Crystal record: Ba3GaO4F (I4/mcm)

This crystal was modelled from Sr3AlO4F (I4/mcm) by replacing Sr by Ba, then replacing Al by Ga.

The geometry is from HSE06 (our DFT code, 420 eV cutoff) under symmetry constraints. Values from r2SCAN (our DFT code) and the machine-learned potential SevenNet-l3i5 follow a separate relaxation.

Computing times, on virtual CPUs of a shared AMD EPYC server
Method | k-points | One run
HSE06 (our DFT code) | 4×4×4 | 70 s on 4 CPUs
r2SCAN (our DFT code) | 4×4×4 | 50 s on 1 CPU
HSE06+BSE (VASP) | 4×4×4 | not given
SevenNet-l3i5 | n/a | under 1 s on 1 CPU
One run is the wall time to compute the 18-atom cell from scratch, at fixed geometry with those k-points, plus any analysis of its bands, orbitals and charges, which differs between methods. The time of a method with +BSE in its name includes its semilocal bands and screening, but not the run whose gap it borrows.

The crystal is tetragonal (I4/mcm). Its primitive cell in fractional coordinates:
a, b, c = 7.778, 7.778, 7.778 Å; α, β, γ = 124.62°, 124.62°, 82.16°
O 0.9922 0.4922 0.7819
O 0.0078 0.5078 0.2181
O 0.4922 0.7104 0.5
O 0.5078 0.2896 0.5
O 0.7104 0.2104 0.2181
O 0.2896 0.7896 0.7819
O 0.2104 0.9922 0.5
O 0.7896 0.0078 0.5
F 0 0 0
F 0.5 0.5 0
Ga 0.75 0.25 0.5
Ga 0.25 0.75 0.5
Ba 0.25 0.25 0
Ba 0.75 0.75 0
Ba 0.6689 0.1689 0.8377
Ba 0.3311 0.8311 0.1623
Ba 0.1689 0.3311 0.5
Ba 0.8311 0.6689 0.5

Ga has 4 O at 1.87 Å.

Band gap (eV): HSE06 gives 5.68, r2SCAN gives 4.77
Formation energy (eV/atom): HSE06 gives −2.771, r2SCAN gives −2.959, SevenNet-l3i5 gives −2.680
Volume per atom (Å³): HSE06 gives 17.02, r2SCAN gives 17.03, SevenNet-l3i5 gives 17.78
Bulk modulus (GPa): SevenNet-l3i5 gives 74

In HSE06 the gap is indirect. Excitons were added by the Bethe-Salpeter equation (HSE06+BSE, in VASP), on PBEsol bands moved rigidly to the gap of HSE06. In tests, such excitons' binding energies lay up to 35% above those of published calculations. The ions are held still. In a polar crystal their screening weakens the real binding, at times severalfold if it is well under 1 eV. The equation's k-mesh and limited bands can put its refractive index 5% off, or 10% near the absorption edge. HSE06's gap is often 1 to 3 eV too narrow in a wide-gap crystal, and about 1 eV in a thin film, which puts the excitons too low by as much, and an index up to 15% too high. In HSE06+BSE, the lowest direct exciton's binding energy is 0.58 eV and the mean refractive index at 589 nm is 2.00. The binding energy counts from the smallest direct gap, and that exciton is dark or weak.

At 0 K, HSE06 finds no imaginary vibration at the zone centre.